Relaxed structures: C10H8N2S2

Hydrostatic pressure was applied to C10H8N2S2. The atoms and the lattice relaxed at each pressure.

C10H8N2S2 (P21/c), relaxed in r2SCAN+rVV10 (our DFT code):
{"group": "P2_1/c", "cell": {"a": 8.11, "b": 6.493, "c": 9.487, "beta": 113.11}, "sites": [["C", "4e", 0.0908, 0.1456, 0.1829], ["C", "4e", 0.2133, 0.2352, 0.6315], ["C", "4e", 0.3821, 0.5383, 0.0677], ["C", "4e", 0.4135, 0.1673, 0.5326], ["C", "4e", 0.4659, 0.7072, 0.0357], ["H", "4e", 0.0443, 0.6375, 0.4074], ["H", "4e", 0.0803, 0.2162, 0.2833], ["H", "4e", 0.1421, 0.5109, 0.7117], ["H", "4e", 0.439, 0.6366, 0.5614], ["N", "4e", 0.3151, 0.1845, 0.0696], ["S", "4e", 0.2285, 0.5337, 0.1529]]}

C10H8N2S2 (P21/c), at 1.5 GPa, relaxed in HSE06+D3 (VASP):
{"group": "P2_1/c", "cell": {"a": 8.059, "b": 6.349, "c": 9.258, "beta": 113.12}, "sites": [["C", "4e", 0.0848, 0.1416, 0.1824], ["C", "4e", 0.2088, 0.2373, 0.6308], ["C", "4e", 0.3798, 0.5389, 0.067], ["C", "4e", 0.4127, 0.1704, 0.5325], ["C", "4e", 0.4644, 0.7112, 0.0351], ["H", "4e", 0.0501, 0.6324, 0.4108], ["H", "4e", 0.0725, 0.2147, 0.284], ["H", "4e", 0.1366, 0.5177, 0.7137], ["H", "4e", 0.4356, 0.6298, 0.5606], ["N", "4e", 0.3119, 0.1791, 0.0691], ["S", "4e", 0.2248, 0.5343, 0.1517]]}

C10H8N2S2 (P21/c), at 1.5 GPa, relaxed in r2SCAN+rVV10 (our DFT code):
{"group": "P2_1/c", "cell": {"a": 8.101, "b": 6.328, "c": 8.972, "beta": 113.73}, "sites": [["C", "4e", 0.0824, 0.1402, 0.1824], ["C", "4e", 0.2066, 0.2384, 0.6306], ["C", "4e", 0.3802, 0.5399, 0.0685], ["C", "4e", 0.4116, 0.1709, 0.5322], ["C", "4e", 0.4656, 0.7126, 0.0367], ["H", "4e", 0.0531, 0.6314, 0.4147], ["H", "4e", 0.0712, 0.2135, 0.2877], ["H", "4e", 0.1341, 0.5202, 0.7144], ["H", "4e", 0.4379, 0.6276, 0.5635], ["N", "4e", 0.31, 0.1782, 0.0677], ["S", "4e", 0.224, 0.5366, 0.1545]]}

C10H8N2S2 (P21/c), at 3 GPa, relaxed in r2SCAN+rVV10 (our DFT code):
{"group": "P2_1/c", "cell": {"a": 8.1, "b": 6.226, "c": 8.664, "beta": 114.07}, "sites": [["C", "4e", 0.0779, 0.1371, 0.1825], ["C", "4e", 0.2029, 0.2402, 0.6302], ["C", "4e", 0.3786, 0.5412, 0.0683], ["C", "4e", 0.4109, 0.1732, 0.5326], ["C", "4e", 0.4645, 0.7161, 0.036], ["H", "4e", 0.0584, 0.6299, 0.4182], ["H", "4e", 0.0679, 0.211, 0.292], ["H", "4e", 0.1287, 0.5263, 0.7148], ["H", "4e", 0.4357, 0.6218, 0.563], ["N", "4e", 0.3079, 0.1744, 0.0677], ["S", "4e", 0.2206, 0.539, 0.1543]]}

C10H8N2S2 (P21/c), at 4.5 GPa, relaxed in HSE06+D3 (VASP):
{"group": "P2_1/c", "cell": {"a": 7.987, "b": 6.163, "c": 8.715, "beta": 114.34}, "sites": [["C", "4e", 0.0754, 0.1358, 0.1827], ["C", "4e", 0.2014, 0.24, 0.6309], ["C", "4e", 0.3779, 0.5413, 0.0682], ["C", "4e", 0.4108, 0.1742, 0.533], ["C", "4e", 0.4636, 0.7175, 0.035], ["H", "4e", 0.0627, 0.6278, 0.4175], ["H", "4e", 0.0655, 0.21, 0.2915], ["H", "4e", 0.1276, 0.5286, 0.715], ["H", "4e", 0.4335, 0.6194, 0.5615], ["N", "4e", 0.3065, 0.1726, 0.0685], ["S", "4e", 0.2203, 0.5389, 0.1543]]}

C10H8N2S2 (P21/c), at 4.5 GPa, relaxed in rVV10 (our DFT code):
{"group": "P2_1/c", "cell": {"a": 8.105, "b": 6.162, "c": 8.573, "beta": 114.62}, "sites": [["C", "4e", 0.0734, 0.1351, 0.1824], ["C", "4e", 0.1996, 0.2408, 0.6306], ["C", "4e", 0.3775, 0.5431, 0.0679], ["C", "4e", 0.4102, 0.1748, 0.5334], ["C", "4e", 0.4638, 0.7197, 0.0344], ["H", "4e", 0.062, 0.2113, 0.2924], ["H", "4e", 0.0638, 0.6258, 0.4215], ["H", "4e", 0.1255, 0.5303, 0.7173], ["H", "4e", 0.4341, 0.616, 0.5609], ["N", "4e", 0.3055, 0.1712, 0.0684], ["S", "4e", 0.2182, 0.5437, 0.1543]]}

C10H8N2S2 (P21/c), at 4.5 GPa, relaxed in r2SCAN+D3(BJ) (our DFT code):
{"group": "P2_1/c", "cell": {"a": 8.063, "b": 6.145, "c": 8.522, "beta": 114.53}, "sites": [["C", "4e", 0.0744, 0.1353, 0.1823], ["C", "4e", 0.1999, 0.2408, 0.6299], ["C", "4e", 0.3778, 0.5424, 0.0684], ["C", "4e", 0.41, 0.1748, 0.5326], ["C", "4e", 0.4645, 0.7189, 0.0359], ["H", "4e", 0.063, 0.6277, 0.4204], ["H", "4e", 0.0649, 0.2103, 0.2934], ["H", "4e", 0.1258, 0.5298, 0.7155], ["H", "4e", 0.4357, 0.6174, 0.5634], ["N", "4e", 0.3054, 0.1718, 0.0672], ["S", "4e", 0.2189, 0.5415, 0.1545]]}

C10H8N2S2 (P21/c), at 4.5 GPa, relaxed in r2SCAN+rVV10 (our DFT code):
{"group": "P2_1/c", "cell": {"a": 8.069, "b": 6.149, "c": 8.488, "beta": 114.55}, "sites": [["C", "4e", 0.0746, 0.1349, 0.1826], ["C", "4e", 0.2002, 0.2412, 0.6302], ["C", "4e", 0.3779, 0.5422, 0.0685], ["C", "4e", 0.4103, 0.1748, 0.5329], ["C", "4e", 0.4641, 0.7188, 0.0356], ["H", "4e", 0.0629, 0.6273, 0.4208], ["H", "4e", 0.065, 0.2102, 0.2942], ["H", "4e", 0.126, 0.5302, 0.7163], ["H", "4e", 0.4351, 0.6173, 0.5632], ["N", "4e", 0.306, 0.1716, 0.0676], ["S", "4e", 0.2189, 0.5411, 0.1546]]}

C10H8N2S2 (P21/c), at 6 GPa, relaxed in HSE06+D3 (VASP):
{"group": "P2_1/c", "cell": {"a": 7.99, "b": 6.097, "c": 8.503, "beta": 114.56}, "sites": [["C", "4e", 0.073, 0.1335, 0.1832], ["C", "4e", 0.1996, 0.2414, 0.6313], ["C", "4e", 0.3771, 0.542, 0.0683], ["C", "4e", 0.4106, 0.1758, 0.5334], ["C", "4e", 0.463, 0.7198, 0.0348], ["H", "4e", 0.0646, 0.2072, 0.2955], ["H", "4e", 0.0657, 0.628, 0.4195], ["H", "4e", 0.124, 0.5333, 0.7146], ["H", "4e", 0.4322, 0.6157, 0.5615], ["N", "4e", 0.3055, 0.1699, 0.0687], ["S", "4e", 0.2187, 0.5402, 0.1547]]}

C10H8N2S2 (P21/c), at 6 GPa, relaxed in rVV10 (our DFT code):
{"group": "P2_1/c", "cell": {"a": 8.104, "b": 6.106, "c": 8.388, "beta": 114.76}, "sites": [["C", "4e", 0.0717, 0.1332, 0.1834], ["C", "4e", 0.1982, 0.2418, 0.6314], ["C", "4e", 0.3767, 0.5437, 0.068], ["C", "4e", 0.4105, 0.1761, 0.5345], ["C", "4e", 0.4625, 0.7216, 0.0331], ["H", "4e", 0.0611, 0.2096, 0.2962], ["H", "4e", 0.0658, 0.6251, 0.4228], ["H", "4e", 0.1232, 0.534, 0.7185], ["H", "4e", 0.432, 0.6128, 0.5597], ["N", "4e", 0.3054, 0.1689, 0.0696], ["S", "4e", 0.2167, 0.545, 0.1546]]}

C10H8N2S2 (P21/c), at 6 GPa, relaxed in r2SCAN+D3(BJ) (our DFT code):
{"group": "P2_1/c", "cell": {"a": 8.049, "b": 6.082, "c": 8.359, "beta": 114.78}, "sites": [["C", "4e", 0.0722, 0.133, 0.1829], ["C", "4e", 0.1982, 0.242, 0.6304], ["C", "4e", 0.3771, 0.5431, 0.0684], ["C", "4e", 0.4099, 0.1762, 0.5332], ["C", "4e", 0.4637, 0.7211, 0.0351], ["H", "4e", 0.064, 0.2079, 0.2968], ["H", "4e", 0.066, 0.6269, 0.4217], ["H", "4e", 0.1231, 0.534, 0.7157], ["H", "4e", 0.4342, 0.6138, 0.5628], ["N", "4e", 0.3046, 0.1693, 0.0679], ["S", "4e", 0.2175, 0.5429, 0.1549]]}

C10H8N2S2 (P21/c), at 6 GPa, relaxed in r2SCAN+rVV10 (our DFT code):
{"group": "P2_1/c", "cell": {"a": 8.048, "b": 6.084, "c": 8.342, "beta": 114.86}, "sites": [["C", "4e", 0.0722, 0.133, 0.183], ["C", "4e", 0.1982, 0.2421, 0.6304], ["C", "4e", 0.3773, 0.5431, 0.0686], ["C", "4e", 0.4099, 0.1762, 0.5334], ["C", "4e", 0.4638, 0.7211, 0.0353], ["H", "4e", 0.0637, 0.2084, 0.297], ["H", "4e", 0.0663, 0.6263, 0.4222], ["H", "4e", 0.1234, 0.5341, 0.7166], ["H", "4e", 0.4344, 0.6137, 0.5631], ["N", "4e", 0.3047, 0.1693, 0.0678], ["S", "4e", 0.2177, 0.5428, 0.1552]]}
